Relaxed structures: HfMoN2

In HfMoN2, every Mo atom was replaced by Cr or W. Each began in the structure of HfMoN2, and the atoms and the lattice relaxed within its symmetry.

HfWN2 (Imm2), relaxed in PBE (VASP):
{"group": "Imm2", "cell": {"a": 2.963, "b": 11.728, "c": 5.079}, "sites": [["Hf", "4d", 0, 0.1264, 0.0053], ["N", "2a", 0, 0, 0.3432], ["N", "2b", 0, 0.5, 0.3212], ["N", "4d", 0, 0.2479, 0.6617], ["W", "4d", 0, 0.3757, 0.0008]]}

HfCrN2 (Imm2), held on the lattice of HfMoN2, spin-polarized, relaxed in PBE (VASP):
{"group": "Imm2", "cell": {"a": 2.996, "b": 11.573, "c": 5.085}, "sites": [["Cr", "4d", 0, 0.1204, 0.0113], ["Hf", "4d", 0, 0.3693, 0.0057], ["N", "2a", 0, 0, 0.3274], ["N", "2b", 0, 0.5, 0.3434], ["N", "4d", 0, 0.2598, 0.6476]]}
